Relaxed structures: AlMo

The crystal structure of AlMo was changed from C2/m to CuPt type or P21/m. The composition was held, and the atoms and the lattice relaxed within each structure's symmetry.

AlMo (C2/m), relaxed in PBEsol+SOC (our DFT code):
{"group": "C2/m", "cell": {"a": 8.866, "b": 4.501, "c": 5.404, "beta": 123.27}, "sites": [["Al", "2a", 0, 0, 0], ["Al", "4i", 0.1617, 0.5, 0.4969], ["Mo", "2c", 0, 0, 0.5], ["Mo", "4i", 0.1778, 0.5, 0.0131]]}

AlMo (C2/m), relaxed in SCAN+rVV10 (VASP):
{"group": "C2/m", "cell": {"a": 8.856, "b": 4.499, "c": 5.41, "beta": 123.0}, "sites": [["Al", "2a", 0, 0, 0], ["Al", "4i", 0.1606, 0.5, 0.4958], ["Mo", "2c", 0, 0, 0.5], ["Mo", "4i", 0.1783, 0.5, 0.0144]]}

AlMo (R-3m), unstable to distortion according to a learned potential, relaxed in r2SCAN (our DFT code):
{"group": "R-3m", "cell": {"a": 2.818, "c": 13.479}, "sites": [["Al", "3a", 0, 0, 0], ["Mo", "3b", 0, 0, 0.5]]}

AlMo (R-3m), unstable to distortion according to a learned potential, relaxed in PBEsol+SOC (our DFT code):
{"group": "R-3m", "cell": {"a": 2.807, "c": 13.415}, "sites": [["Al", "3a", 0, 0, 0], ["Mo", "3b", 0, 0, 0.5]]}

AlMo (R-3m), unstable to distortion according to a learned potential, relaxed in SCAN+rVV10 (VASP):
{"group": "R-3m", "cell": {"a": 2.818, "c": 13.352}, "sites": [["Al", "3a", 0, 0, 0], ["Mo", "3b", 0, 0, 0.5]]}

AlMo (R-3m), unstable to distortion according to a learned potential, relaxed in r2SCAN+SOC (our DFT code):
{"group": "R-3m", "cell": {"a": 2.818, "c": 13.48}, "sites": [["Al", "3a", 0, 0, 0], ["Mo", "3b", 0, 0, 0.5]]}

AlMo (R-3m), unstable to distortion according to a learned potential, relaxed in HSE06 (our DFT code):
{"group": "R-3m", "cell": {"a": 2.815, "c": 13.402}, "sites": [["Al", "3a", 0, 0, 0], ["Mo", "3b", 0, 0, 0.5]]}

AlMo (I41/amd), relaxed in r2SCAN (our DFT code):
{"group": "I4_1/amd", "origin": 2, "cell": {"a": 4.382, "c": 6.203}, "sites": [["Al", "4a", 0, 0.25, 0.875], ["Mo", "4b", 0, 0.25, 0.375]]}

AlMo (started in I41/amd), relaxed in PBEsol (VASP):
{"group": "Fd-3m", "origin": 2, "cell": {"a": 6.178}, "sites": [["Al", "8a", 0.125, 0.125, 0.125], ["Mo", "8b", 0.125, 0.125, 0.625]]}

AlMo (I41/amd), relaxed in PBEsol+SOC (our DFT code):
{"group": "I4_1/amd", "origin": 2, "cell": {"a": 4.366, "c": 6.178}, "sites": [["Al", "4a", 0, 0.25, 0.875], ["Mo", "4b", 0, 0.25, 0.375]]}

AlMo (I41/amd), relaxed in r2SCAN+SOC (our DFT code):
{"group": "I4_1/amd", "origin": 2, "cell": {"a": 4.387, "c": 6.19}, "sites": [["Al", "4a", 0, 0.25, 0.875], ["Mo", "4b", 0, 0.25, 0.375]]}

AlMo (I41/amd), relaxed in HSE06 (our DFT code):
{"group": "I4_1/amd", "origin": 2, "cell": {"a": 4.362, "c": 6.189}, "sites": [["Al", "4a", 0, 0.25, 0.875], ["Mo", "4b", 0, 0.25, 0.375]]}
